Computed properties of HfVSi (F-43m)

HfVSi was modelled from HfCoSi (F-43m; itself made from CoSi2 by substitution) by replacing Co by V.

How was it computed?
PBE: plane-wave DFT (VASP), gave the structure
PET-OMat-S: machine-learned potential, relaxed for itself

Computing times, on virtual CPUs of a shared server
Method | k-points | One run
PBE (VASP) | 12×12×12 | 2.6 min on 1 CPU
r2SCAN+rVV10 (VASP) | 12×12×12 | 15 min on 2 CPUs
PET-OMat-S | n/a | under 1 s on 1 CPU
One run is the wall time to compute the 3-atom cell from scratch, at fixed geometry with those k-points, plus any analysis of its bands, orbitals and charges, which differs between methods.

A machine-learned potential finds that this structure, once disturbed, distorts and gains at least 996 meV per atom. The plasma energy is the unscreened one, from the bands' slopes on the Fermi surface, which was sampled on a fine grid of its own, and not on the k-mesh. It is not the plasmon's energy, which is shifted by transitions between bands. Among metals that have been measured, Drude fits to optical data mostly come within 10% of such values for simple and noble metals. They are up to about 40% lower for transition metals and their compounds, and lower still for strongly correlated ones. Spin-orbit coupling can matter with Hf: in tests on metals with 5d elements, it lowered the plasma energy by 5% typically and 17% at most. Bulk HfVSi was computed with parallel spins. At its relaxed geometry under PBE, the lower of two antiparallel starts ends about 70 meV per magnetic atom higher, and no other order was tried.

What does the calculation predict?
Formation energy (eV/atom): PBE gives 0.364, PET-OMat-S gives 0.383
Spin moment per atom (μB): PBE gives 1.27
Volume per atom (Å³): PBE gives 19.47, PET-OMat-S gives 19.03
Drude plasma energy (mean over directions), in eV: PBE gives 4.28

It has no band gap in PBE, and the states at the Fermi level are mainly V d and Hf d. r2SCAN+rVV10 in the program VASP disagrees on the spin moment per atom, giving 1.62 μB.

What is known of its stability?
At 0 K, PBE finds no imaginary vibration at the zone centre, though PET-OMat-S finds it unstable, with imaginary vibration in a supercell of 24 atoms (down to 93i cm⁻¹). In PBE it is unstable against its elements.

Where are the atoms?
The crystal is cubic (F-43m). Its primitive cell in JSON:
{"lattice_angstrom": [[0.0, 3.0794, 3.0794], [3.0794, 0.0, 3.0794], [3.0794, 3.0794, 0.0]], "species": ["Si", "V", "Hf"], "fractional": [[0.75, 0.75, 0.75], [0.0, 0.0, 0.0], [0.25, 0.25, 0.25]]}